Crystal record: BaSr2IrO6 (C2/m)

This crystal was derived from Ba3IrO6 (C2/m) by replacing 66.7% of the Ba by Sr in an ordered pattern.

Method
The geometry is from HSE06 (VASP, 520 eV cutoff) under symmetry constraints. Values from r2SCAN (VASP) and the machine-learned potential MACE-MPA-0 follow a separate relaxation.

Computing times, on virtual CPUs of a shared Intel Xeon server
Method | k-points | One run
HSE06 (VASP) | 2×2×2 | 4.6 min on 12 CPUs
r2SCAN (VASP) | 6×6×6 | 3.9 min on 12 CPUs
MS0 (VASP) | 6×6×6 | 25 min on 4 CPUs
MACE-MPA-0 | n/a | under 1 s on 1 CPU
One run is the wall time to compute the 10-atom cell from scratch, at fixed geometry with those k-points, plus any analysis of its bands, orbitals and charges, which differs between methods. Semilocal runs correct the energies, forces and stresses of HSE06 (VASP) for a coarse k-mesh, and a single run's time leaves them out.

A machine-learned potential finds that this structure, once disturbed, distorts and gains at least 58 meV per atom. Spin-orbit coupling is left out of the properties listed below, though the crystal holds Ir. The HSE06 k-mesh is coarse, which can put its gap about 0.1 eV off. The spins were started parallel, and another order may lie lower.

Structure
The crystal is monoclinic, C2/m (No. 12), with a = 10.198 Å, b = 5.980 Å, c = 6.100 Å, β = 121.7°. Its sites are O 4i (0.3024, 0, 0.178), 8j (0.0741, 0.273, 0.365); Ba 2a (0, 0, 0); Sr 4i (0.2419, 0, 0.712); Ir 2d (0, 1/2, 1/2).

Properties
Property | Method and value
Band gap (eV) | HSE06 gives 1.65, r2SCAN gives 0.48
Formation energy (eV/atom) | HSE06 gives −1.999, r2SCAN gives −2.212, MACE-MPA-0 gives −2.117
Spin moment per atom (μB) | HSE06 gives 0.30, r2SCAN gives 0.30
Volume per atom (Å³) | HSE06 gives 15.83, r2SCAN gives 15.90, MACE-MPA-0 gives 16.40

In HSE06 the valence edge is mainly O p and Ir d; the conduction edge is mainly Ir d. MS0 in the program VASP disagrees on the spin moment per atom, giving 0.00 μB. Local-orbital LDA in the program SIESTA disagrees on the band gap, giving 0.00 eV.

Stability
At 0 K, MACE-MPA-0 finds it unstable against strain.